Relaxed structures: Fe4CoPdNi2

Films of Fe4CoPdNi2 with (100) faces were cut to different thicknesses. Each has the bulk's composition, and bare surfaces. The in-plane lattice was held at the bulk's, and all atoms relaxed.

Fe4CoPdNi2 (I4mm), spin-polarized, relaxed in r2SCAN:
{"group": "I4mm", "cell": {"a": 3.723, "c": 13.773}, "sites": [["Co", "2a", 0, 0, 0.6249], ["Fe", "4b", 0, 0.5, 0.0072], ["Fe", "4b", 0, 0.5, 0.2428], ["Ni", "2a", 0, 0, 0.1248], ["Ni", "2a", 0, 0, 0.375], ["Pd", "2a", 0, 0, 0.8753]]}

The (100) surface of Fe4CoPdNi2 (I4mm), 3.6 Å film, spin-polarized, relaxed in PBEsol:
16
Lattice="14.1332 0 0 0 3.5947 0 0 0 14.799" pbc="T T F"
Pd 5.285 1.797 6.071
Fe 7.264 0 6.371
Fe 3.291 0 6.451
Ni 8.902 1.797 6.511
Co 1.681 1.797 6.623
Fe 10.699 0 6.708
Fe 14.098 0 6.755
Ni 12.379 1.797 6.979
Ni 5.313 0 7.82
Fe 7.032 1.797 8.044
Fe 3.632 1.797 8.091
Co 8.748 0 8.176
Ni 1.835 0 8.288
Fe 10.358 1.797 8.348
Fe 0.198 1.797 8.428
Pd 12.351 0 8.728

The (100) surface of Fe4CoPdNi2 (I4mm), 3.6 Å film, spin-polarized, relaxed in r2SCAN:
16
Lattice="13.773 0 0 0 3.7225 0 0 0 14.799" pbc="T T F"
Pd 5.143 1.861 6.006
Fe 3.174 0 6.26
Fe 7.19 0 6.293
Fe 10.452 0 6.645
Co 1.612 1.861 6.577
Ni 8.731 1.861 6.612
Fe 13.634 0 6.695
Ni 12.042 1.861 7.074
Ni 5.156 0 7.725
Fe 6.747 1.861 8.104
Ni 1.844 0 8.187
Co 8.498 0 8.222
Fe 3.565 1.861 8.154
Fe 0.304 1.861 8.506
Fe 10.061 1.861 8.539
Pd 12.03 0 8.793

The (100) surface of Fe4CoPdNi2 (I4mm), 5.4 Å film, spin-polarized, relaxed in PBEsol:
24
Lattice="14.1332 0 0 0 3.5947 0 0 0 16.5981" pbc="T T F"
Pd 5.272 1.797 6.423
Fe 0.117 0 6.484
Fe 10.529 0 6.548
Co 1.745 1.797 6.539
Ni 12.406 1.797 6.533
Fe 3.348 0 6.574
Fe 7.203 0 6.632
Ni 8.844 1.797 6.627
Ni 1.727 0 8.299
Ni 5.26 0 8.299
Co 8.868 0 8.299
Pd 12.412 0 8.299
Fe 0.086 1.797 8.299
Fe 3.478 1.797 8.299
Fe 7.052 1.797 8.299
Fe 10.588 1.797 8.299
Fe 3.348 0 10.024
Fe 7.203 0 9.966
Ni 8.844 1.797 9.971
Fe 0.117 0 10.115
Fe 10.529 0 10.051
Co 1.745 1.797 10.059
Ni 12.406 1.797 10.065
Pd 5.272 1.797 10.175

The (100) surface of Fe4CoPdNi2 (I4mm), 5.4 Å film, spin-polarized, relaxed in r2SCAN:
24
Lattice="13.773 0 0 0 3.7225 0 0 0 16.5981" pbc="T T F"
Fe 10.323 0 6.236
Fe 0.002 0 6.265
Co 1.554 1.861 6.514
Pd 5.166 1.861 6.475
Ni 8.767 1.861 6.543
Ni 12.031 1.861 6.495
Fe 3.166 0 6.596
Fe 7.177 0 6.606
Ni 1.487 0 8.299
Ni 5.16 0 8.299
Co 8.886 0 8.299
Pd 12.047 0 8.299
Fe 0.01 1.861 8.299
Fe 3.301 1.861 8.299
Fe 7.014 1.861 8.299
Fe 10.339 1.861 8.299
Fe 3.166 0 10.002
Fe 7.177 0 9.992
Co 1.554 1.861 10.085
Pd 5.166 1.861 10.123
Ni 8.767 1.861 10.055
Ni 12.031 1.861 10.104
Fe 0.002 0 10.334
Fe 10.323 0 10.362

The (100) surface of Fe4CoPdNi2 (I4mm), 7.2 Å film, spin-polarized, relaxed in PBEsol:
32
Lattice="14.1332 0 0 0 3.5947 0 0 0 18.3971" pbc="T T F"
Pd 5.245 1.797 6.356
Fe 7.239 0 6.55
Fe 0.12 0 6.572
Fe 3.272 0 6.584
Fe 10.555 0 6.559
Co 1.676 1.797 6.639
Ni 8.909 1.797 6.572
Ni 12.433 1.797 6.628
Ni 5.274 0 8.156
Fe 7.104 1.797 8.179
Co 8.876 0 8.269
Fe 3.463 1.797 8.273
Fe 10.569 1.797 8.323
Ni 1.727 0 8.414
Pd 12.396 0 8.373
Fe 0.074 1.797 8.427
Fe 7.141 0 9.97
Pd 5.329 1.797 10.024
Ni 8.794 1.797 9.983
Fe 3.503 0 10.074
Fe 10.529 0 10.125
Co 1.809 1.797 10.128
Fe 0.037 0 10.218
Ni 12.341 1.797 10.241
Ni 1.843 0 11.825
Ni 5.366 0 11.769
Co 8.743 0 11.758
Fe 0.173 1.797 11.848
Fe 3.489 1.797 11.838
Fe 7.186 1.797 11.826
Fe 10.338 1.797 11.813
Pd 12.311 0 12.041

The (100) surface of Fe4CoPdNi2 (I4mm), 7.2 Å film, spin-polarized, relaxed in r2SCAN:
32
Lattice="13.773 0 0 0 3.7225 0 0 0 18.3971" pbc="T T F"
Pd 5.2 1.861 6.178
Fe 3.007 0 6.352
Fe 7.357 0 6.393
Fe 10.48 0 6.434
Fe 13.579 0 6.454
Co 1.35 1.861 6.507
Ni 9 1.861 6.552
Ni 12.013 1.861 6.78
Ni 5.163 0 7.929
Fe 3.302 1.861 7.956
Fe 7.032 1.861 8.011
Ni 1.552 0 8.273
Co 8.799 0 8.29
Fe 0.048 1.861 8.539
Pd 12.027 0 8.595
Fe 10.274 1.861 8.588
Fe 3.388 0 9.809
Pd 5.141 1.861 9.802
Fe 6.934 0 9.858
Co 1.913 1.861 10.107
Ni 8.439 1.861 10.124
Fe 0.146 0 10.386
Fe 10.189 0 10.441
Ni 12.049 1.861 10.468
Ni 5.126 0 11.617
Ni 2.114 0 11.845
Co 8.236 0 11.89
Fe 6.692 1.861 11.944
Fe 0.47 1.861 12.005
Fe 3.593 1.861 11.963
Fe 9.894 1.861 12.045
Pd 12.087 0 12.219

The (100) surface of Fe4CoPdNi2 (I4mm), 9.0 Å film, spin-polarized, relaxed in PBEsol:
40
Lattice="14.1332 0 0 0 3.5947 0 0 0 20.1962" pbc="T T F"
Pd 5.293 1.797 6.42
Fe 0.143 0 6.53
Fe 3.348 0 6.579
Fe 7.225 0 6.614
Fe 10.474 0 6.566
Co 1.742 1.797 6.558
Ni 8.848 1.797 6.611
Ni 12.378 1.797 6.553
Ni 5.285 0 8.242
Ni 1.756 0 8.342
Co 8.845 0 8.334
Pd 12.383 0 8.285
Fe 0.088 1.797 8.307
Fe 3.465 1.797 8.281
Fe 7.113 1.797 8.291
Fe 10.538 1.797 8.314
Fe 0.07 0 10.098
Fe 3.459 0 10.098
Fe 7.138 0 10.098
Fe 10.541 0 10.098
Co 1.779 1.797 10.098
Pd 5.293 1.797 10.098
Ni 8.824 1.797 10.098
Ni 12.376 1.797 10.098
Ni 1.756 0 11.854
Co 8.845 0 11.862
Pd 12.383 0 11.911
Fe 0.088 1.797 11.89
Fe 3.465 1.797 11.915
Fe 7.113 1.797 11.905
Fe 10.538 1.797 11.882
Ni 5.285 0 11.954
Fe 3.348 0 13.617
Fe 7.225 0 13.583
Fe 10.474 0 13.63
Co 1.742 1.797 13.639
Ni 8.848 1.797 13.585
Ni 12.378 1.797 13.643
Fe 0.143 0 13.666
Pd 5.293 1.797 13.776

The (100) surface of Fe4CoPdNi2 (I4mm), 9.0 Å film, spin-polarized, relaxed in r2SCAN:
40
Lattice="13.773 0 0 0 3.7225 0 0 0 20.1962" pbc="T T F"
Fe 0.111 0 6.267
Fe 10.209 0 6.34
Fe 7.151 0 6.435
Co 1.684 1.861 6.403
Pd 5.157 1.861 6.392
Fe 3.261 0 6.53
Ni 8.741 1.861 6.491
Ni 11.896 1.861 6.474
Fe 0.072 1.861 8.104
Ni 1.615 0 8.236
Ni 5.186 0 8.22
Pd 12.074 0 8.216
Fe 6.977 1.861 8.198
Co 8.656 0 8.263
Fe 3.318 1.861 8.263
Fe 10.258 1.861 8.351
Fe 0.09 0 10.098
Fe 3.313 0 10.098
Fe 6.99 0 10.098
Fe 10.317 0 10.098
Co 1.602 1.861 10.098
Pd 5.17 1.861 10.098
Ni 8.586 1.861 10.098
Ni 12.226 1.861 10.098
Fe 10.258 1.861 11.845
Co 8.656 0 11.933
Fe 3.318 1.861 11.934
Ni 1.615 0 11.96
Ni 5.186 0 11.976
Pd 12.074 0 11.981
Fe 6.977 1.861 11.998
Fe 0.072 1.861 12.093
Fe 3.261 0 13.667
Ni 8.741 1.861 13.705
Ni 11.896 1.861 13.722
Fe 7.151 0 13.761
Co 1.684 1.861 13.794
Pd 5.157 1.861 13.805
Fe 0.111 0 13.929
Fe 10.209 0 13.856
